Relaxed structures: Sc4SiPS2

Films of Sc4SiPS2 with (100) faces were cut to different thicknesses. Each has the bulk's composition, and bare surfaces. The in-plane lattice was held at the bulk's, and all atoms relaxed.

Sc4SiPS2 (I-4m2), relaxed in PBEsol:
{"group": "I-4m2", "cell": {"a": 5.238, "c": 10.49}, "sites": [["P", "2d", 0, 0.5, 0.75], ["S", "2b", 0, 0, 0.5], ["S", "2c", 0, 0.5, 0.25], ["Sc", "4e", 0, 0, 0.2508], ["Sc", "4f", 0, 0.5, 0.5019], ["Si", "2a", 0, 0, 0]]}

The (100) surface of Sc4SiPS2 (I-4m2), 5.2 Å film, relaxed in r2SCAN:
16
Lattice="5.3039 0 0 0 10.64 0 0 0 15.6187" pbc="T T F"
Si 2.652 5.314 6.216
S 2.652 0.022 6.442
S 0 2.608 6.428
P 0 8.007 6.374
Sc 0 5.352 6.559
Sc 2.652 7.968 6.602
Sc 2.652 2.695 6.661
Sc 0 10.592 6.747
Sc 2.652 5.272 8.872
Sc 0 2.648 9.016
Sc 0 8.015 8.958
Sc 2.652 0.032 9.06
P 2.652 2.687 9.244
S 0 5.342 9.177
S 2.652 7.928 9.191
Si 0 10.634 9.403

The (100) surface of Sc4SiPS2 (I-4m2), 5.2 Å film, relaxed in PBEsol:
16
Lattice="5.2376 0 0 0 10.4898 0 0 0 15.6187" pbc="T T F"
Si 2.619 5.246 6.235
S 2.619 0.019 6.438
S 0 2.584 6.421
P 0 7.881 6.367
Sc 0 5.26 6.584
Sc 2.619 7.881 6.626
Sc 2.619 2.639 6.679
Sc 0 10.449 6.739
Sc 2.619 5.204 8.879
Sc 0 7.884 8.94
Sc 2.619 0.015 9.035
Sc 0 2.637 8.992
S 0 5.264 9.181
S 2.619 7.829 9.198
P 2.619 2.636 9.252
Si 0 0.001 9.384

The (100) surface of Sc4SiPS2 (I-4m2), 7.9 Å film, relaxed in r2SCAN:
24
Lattice="5.3039 0 0 0 10.64 0 0 0 18.2374" pbc="T T F"
Si 2.652 5.323 6.317
S 2.652 0.018 6.366
S 0 2.626 6.406
P 0 7.99 6.405
Sc 2.652 2.687 6.607
Sc 0 5.345 6.561
Sc 2.652 7.979 6.581
Sc 0 10.591 6.576
Sc 2.652 0.035 9.119
Sc 0 2.63 9.119
P 2.652 2.666 9.119
S 0 5.322 9.119
Sc 2.652 5.289 9.119
Sc 0 8.007 9.119
S 2.652 7.975 9.119
Si 0 10.635 9.119
Sc 2.652 2.687 11.631
Sc 0 5.345 11.677
Sc 2.652 7.979 11.656
Sc 0 10.591 11.662
S 0 2.626 11.831
P 0 7.99 11.833
S 2.652 0.018 11.872
Si 2.652 5.323 11.92

The (100) surface of Sc4SiPS2 (I-4m2), 7.9 Å film, relaxed in PBEsol:
24
Lattice="5.2376 0 0 0 10.4898 0 0 0 18.2374" pbc="T T F"
S 2.619 0.016 6.389
S 0 2.599 6.424
Si 2.619 5.254 6.358
P 0 7.866 6.426
Sc 2.619 2.621 6.633
Sc 0 5.252 6.596
Sc 2.619 7.898 6.619
Sc 0 10.455 6.588
Sc 2.619 0.024 9.119
Sc 0 2.61 9.119
P 2.619 2.624 9.119
S 0 5.245 9.119
Sc 2.619 5.22 9.119
Sc 0 7.88 9.119
S 2.619 7.866 9.119
Si 0 10.487 9.119
Sc 2.619 2.621 11.605
Sc 0 5.252 11.642
Sc 2.619 7.898 11.618
Sc 0 10.455 11.649
S 2.619 0.016 11.848
S 0 2.599 11.813
P 0 7.866 11.811
Si 2.619 5.254 11.88

The (100) surface of Sc4SiPS2 (I-4m2), 10.5 Å film, relaxed in r2SCAN:
32
Lattice="5.3039 0 0 0 10.64 0 0 0 20.8561" pbc="T T F"
Si 2.652 5.318 6.242
S 2.652 0.022 6.376
S 0 2.618 6.41
P 0 7.998 6.376
Sc 0 5.349 6.54
Sc 2.652 2.69 6.62
Sc 2.652 7.976 6.576
Sc 0 10.591 6.619
Sc 2.652 5.291 9.027
Sc 2.652 0.034 9.119
Sc 0 2.637 9.106
P 2.652 2.669 9.142
S 0 5.323 9.09
Sc 0 7.998 9.087
S 2.652 7.971 9.11
Si 0 10.635 9.172
S 0 2.651 11.746
Si 2.652 5.315 11.684
Sc 0 5.354 11.737
P 0 7.989 11.714
S 2.652 0.003 11.766
Sc 2.652 2.678 11.769
Sc 2.652 7.957 11.75
Sc 0 10.611 11.829
Sc 2.652 5.271 14.237
Sc 0 8.01 14.236
Sc 2.652 0.029 14.316
Sc 0 2.656 14.28
S 2.652 7.938 14.446
P 2.652 2.678 14.48
S 0 5.342 14.48
Si 0 10.638 14.614

The (100) surface of Sc4SiPS2 (I-4m2), 10.5 Å film, relaxed in PBEsol:
32
Lattice="5.2376 0 0 0 10.4898 0 0 0 20.8561" pbc="T T F"
Si 2.619 5.25 6.295
S 2.619 0.02 6.416
S 0 2.591 6.444
P 0 7.875 6.411
Sc 0 5.256 6.594
Sc 2.619 7.894 6.632
Sc 0 10.454 6.645
Sc 2.619 2.626 6.665
Sc 2.619 5.226 9.043
Sc 2.619 0.021 9.136
Sc 0 2.621 9.124
S 0 5.247 9.114
Sc 0 7.865 9.101
S 2.619 7.859 9.134
P 2.619 2.63 9.164
Si 0 10.485 9.186
S 2.619 0.002 11.742
S 0 2.614 11.722
Si 2.619 5.24 11.67
Sc 0 5.266 11.721
P 0 7.875 11.692
Sc 2.619 7.866 11.732
Sc 2.619 2.62 11.755
Sc 0 10.471 11.813
Sc 0 2.649 14.224
Sc 2.619 5.209 14.211
Sc 0 7.871 14.191
Sc 2.619 0.011 14.262
P 2.619 2.63 14.445
S 0 5.265 14.44
S 2.619 7.836 14.412
Si 0 0.005 14.561

The (100) surface of Sc4SiPS2 (I-4m2), 13.1 Å film, relaxed in r2SCAN:
40
Lattice="5.3039 0 0 0 10.64 0 0 0 23.4748" pbc="T T F"
S 2.652 0.021 6.346
Si 2.652 5.321 6.252
S 0 2.625 6.401
P 0 7.993 6.38
Sc 0 5.349 6.539
Sc 2.652 2.696 6.6
Sc 2.652 7.973 6.566
Sc 0 10.588 6.568
Sc 2.652 0.034 9.113
Sc 0 2.637 9.112
P 2.652 2.668 9.114
S 0 5.322 9.084
Sc 2.652 5.292 9.066
Sc 0 7.997 9.103
S 2.652 7.972 9.1
Si 0 10.635 9.105
S 2.652 0.004 11.737
S 0 2.65 11.737
Sc 2.652 2.678 11.737
Si 2.652 5.318 11.737
Sc 0 5.353 11.737
P 0 7.984 11.737
Sc 2.652 7.96 11.737
Sc 0 10.606 11.737
Sc 2.652 0.034 14.362
Sc 0 2.637 14.363
P 2.652 2.668 14.361
S 0 5.322 14.39
Sc 2.652 5.292 14.408
Sc 0 7.997 14.371
S 2.652 7.972 14.375
Si 0 10.635 14.37
Sc 2.652 2.696 16.875
Sc 0 5.349 16.936
Sc 2.652 7.973 16.909
Sc 0 10.588 16.907
S 2.652 0.021 17.129
S 0 2.625 17.074
P 0 7.993 17.095
Si 2.652 5.321 17.223

The (100) surface of Sc4SiPS2 (I-4m2), 13.1 Å film, relaxed in PBEsol:
40
Lattice="5.2376 0 0 0 10.4898 0 0 0 23.4748" pbc="T T F"
Si 2.619 5.252 6.323
S 2.619 0.019 6.405
P 0 7.871 6.435
S 0 2.597 6.453
Sc 0 5.256 6.607
Sc 2.619 7.891 6.638
Sc 0 10.45 6.608
Sc 2.619 2.632 6.658
Sc 2.619 0.022 9.147
Sc 0 2.621 9.149
P 2.619 2.628 9.149
S 0 5.246 9.123
Sc 2.619 5.226 9.095
Sc 0 7.865 9.136
S 2.619 7.861 9.14
Si 0 10.485 9.133
S 2.619 0.003 11.737
S 0 2.612 11.737
Sc 2.619 2.615 11.737
Si 2.619 5.243 11.737
Sc 0 5.264 11.737
P 0 7.871 11.737
Sc 2.619 7.872 11.737
Sc 0 10.469 11.737
Sc 2.619 0.022 14.328
Sc 0 2.621 14.326
P 2.619 2.628 14.326
Sc 0 7.865 14.339
S 2.619 7.861 14.335
Si 0 10.485 14.342
S 0 5.246 14.352
Sc 2.619 5.226 14.38
Sc 2.619 2.632 16.817
Sc 2.619 7.891 16.837
Sc 0 5.256 16.867
Sc 0 10.45 16.866
S 0 2.597 17.022
P 0 7.871 17.04
S 2.619 0.019 17.07
Si 2.619 5.252 17.151
